Relaxed structures: SiC

One point defect at a time was put into strained SiC: C vacancy; Si vacancy; C-on-Si antisite. The perfect cell has 54 atoms. Its lattice was held, and the atoms relaxed.

SiC (R3m), under -1% of biaxial strain in the (111) plane, relaxed in PBE (GPAW):
{"group": "R3m", "cell": {"a": 3.065, "c": 7.617}, "sites": [["C", "3a", 0, 0, 0.0005], ["Si", "3a", 0, 0, 0.2495]]}

A neutral C vacancy in SiC (R3m), under -1% of biaxial strain in the (111) plane, 54-atom cell, spin-polarized, relaxed in PBE (GPAW):
{"group": "R3m", "cell": {"a": 9.194, "c": 22.85}, "sites": [["C", "3a", 0, 0, 0.3328], ["C", "3a", 0, 0, 0.6667], ["C", "9b", 0.1109, 0.2217, 0.1117], ["C", "9b", 0.1109, 0.5554, 0.4442], ["C", "9b", 0.111, 0.222, 0.444], ["C", "9b", 0.2215, 0.443, 0.5549], ["C", "9b", 0.2221, 0.4441, 0.8889], ["C", "9b", 0.2221, 0.111, 0.5555], ["C", "18c", 0.0021, 0.3347, 0.6664], ["Si", "3a", 0, 0, 0.25], ["Si", "3a", 0, 0, 0.5837], ["Si", "3a", 0, 0, 0.9151], ["Si", "9b", 0.1084, 0.2169, 0.0287], ["Si", "9b", 0.1106, 0.2213, 0.3613], ["Si", "9b", 0.111, 0.5555, 0.3613], ["Si", "9b", 0.2219, 0.1109, 0.4723], ["Si", "9b", 0.2221, 0.4441, 0.8061], ["Si", "9b", 0.2221, 0.111, 0.8053], ["Si", "18c", 0.0003, 0.3335, 0.5834]]}

A neutral Si vacancy in SiC (R3m), under -1% of biaxial strain in the (111) plane, 54-atom cell, spin-polarized, relaxed in PBE (GPAW):
{"group": "R3m", "cell": {"a": 9.194, "c": 22.85}, "sites": [["C", "3a", 0, 0, 0.3333], ["C", "3a", 0, 0, 0.6752], ["C", "3a", 0, 0, 0.9991], ["C", "9b", 0.1101, 0.5551, 0.4449], ["C", "9b", 0.1105, 0.2211, 0.1103], ["C", "9b", 0.1108, 0.5554, 0.1106], ["C", "9b", 0.2124, 0.4248, 0.2194], ["C", "9b", 0.2218, 0.1109, 0.2222], ["C", "9b", 0.2218, 0.1109, 0.8886], ["C", "18c", 0.0001, 0.333, 0.9999], ["Si", "3a", 0, 0, 0.2505], ["Si", "3a", 0, 0, 0.9165], ["Si", "9b", 0.1095, 0.5548, 0.3613], ["Si", "9b", 0.1108, 0.2216, 0.0276], ["Si", "9b", 0.1108, 0.5554, 0.0277], ["Si", "9b", 0.2211, 0.1106, 0.4719], ["Si", "9b", 0.2214, 0.1107, 0.1392], ["Si", "9b", 0.2221, 0.4442, 0.4723], ["Si", "18c", 0.0008, 0.3363, 0.2507]]}

A neutral C-on-Si antisite in SiC (R3m), under -1% of biaxial strain in the (111) plane, 54-atom cell, relaxed in PBE (GPAW):
{"group": "R3m", "cell": {"a": 9.194, "c": 22.85}, "sites": [["C", "3a", 0, 0, 0.0012], ["C", "3a", 0, 0, 0.3329], ["C", "3a", 0, 0, 0.5834], ["C", "3a", 0, 0, 0.6567], ["C", "9b", 0.1086, 0.5543, 0.7791], ["C", "9b", 0.1101, 0.2201, 0.776], ["C", "9b", 0.1111, 0.2222, 0.4442], ["C", "9b", 0.1977, 0.0989, 0.5588], ["C", "9b", 0.2213, 0.1107, 0.8886], ["C", "9b", 0.2218, 0.4435, 0.8885], ["C", "18c", 0, 0.3338, 0.6666], ["Si", "3a", 0, 0, 0.2496], ["Si", "3a", 0, 0, 0.9174], ["Si", "9b", 0.1098, 0.2195, 0.6921], ["Si", "9b", 0.1099, 0.555, 0.6955], ["Si", "9b", 0.111, 0.222, 0.3612], ["Si", "9b", 0.2174, 0.1087, 0.4741], ["Si", "9b", 0.2215, 0.443, 0.8055], ["Si", "9b", 0.2217, 0.1109, 0.8052], ["Si", "18c", 0.0014, 0.3301, 0.5838]]}
